Pr2Fe2Pt6P (Amm2)

The starting structure is that of Ce2Pt8P (Amm2), with Ce replaced by Pr, and the Pt on one of its sites replaced by Fe.

VASP relaxed the atoms and the lattice in PBE, with PBE PAW potentials (P, Fe_pv, Pr_3, Pt), a 520 eV cutoff, Gaussian smearing of 0.1 eV and 6×5×5 k-points along the computed cell's own vectors. The spins are collinear and spin–orbit coupling is left out, so no moment has an orbital part. An atom's moment is the part within a sphere round it, so the atoms' moments needn't add up to the cell's. In a test, such moments on V to Ni lay typically 0.2 to 0.4 μB from measured ordered moments. In a test, a search of spin orders like the one below ended with antiparallel spins for three in four known antiferromagnets, and with parallel ones for seven in eight ferromagnets.

Computing times, on virtual CPUs of a shared server
Method | k-points | Work | Runs | Total CPU time
PBE (VASP) | 6×5×5 | 1 cell of 11 atoms, relaxed | 6 | 6 h
A total includes any relaxation, mostly from another method's geometry, and further runs for band edges, spin states, other properties or references, whose cells and meshes can differ.

The 4f electrons of Pr are frozen in the core, as in Pr³⁺, so no computed moment includes theirs. By Hund's rules the free ion has 3.2 μB, from spin and orbit together, and a crystal's field can lower that. The PBE formation energy is against the pure elements, each relaxed by the same method, and has no fitted corrections. In a test on known compounds, such values lay typically 0.05 eV per atom from measured enthalpies, and over 0.18 in one case of ten. It doesn't show whether the crystal is stable against other compounds.

The crystal is orthorhombic, Amm2 (No. 38), with a = 4.291 Å, b = 17.989 Å, c = 5.155 Å. These and the sites are of the conventional cell, and the computed one has 11 atoms.

Element | Site | Position | Spin moment in PBE, without the 4f electrons of Pr (μB)
P | 2a | 0, 0, 0.7969 | −0.02
Fe | 4d | 0, 0.2512, 0.2545 | 2.74
Pr | 4e | 1/2, 0.3828, 0.0022 | −0.07
Pt | 4d | 0, 0.3833, 0.4994 | 0.04
Pt | 4e | 1/2, 0.2139, 0.0053 | 0.16
Pt | 2b | 1/2, 0, 0.0022 | 0.02
Pt | 2a | 0, 0, 0.3644 | −0.02

Property | Method and value
Net spin moment of the 11-atom cell, without the 4f electrons of Pr | PBE gives 5.57 μB
Formation energy | PBE gives −0.769 eV/atom
Volume | PBE gives 18.09 Å³ per atom

In PBE the state given has parallel spins, and no gap or one of under 0.1 eV. Its spins started with sizes of 3 μB on Fe. The crystal was first relaxed from a start with parallel spins, and two other patterns of signs were then tried at that geometry. The first state is the one given. The nearest other had antiparallel spins that cancel, and lay 4 meV per atom of Fe above it. So small a difference leaves the true order open. The relaxation kept the symmetry of the atoms and their starting spins. Any distortions of under 0.02 Å were then averaged out.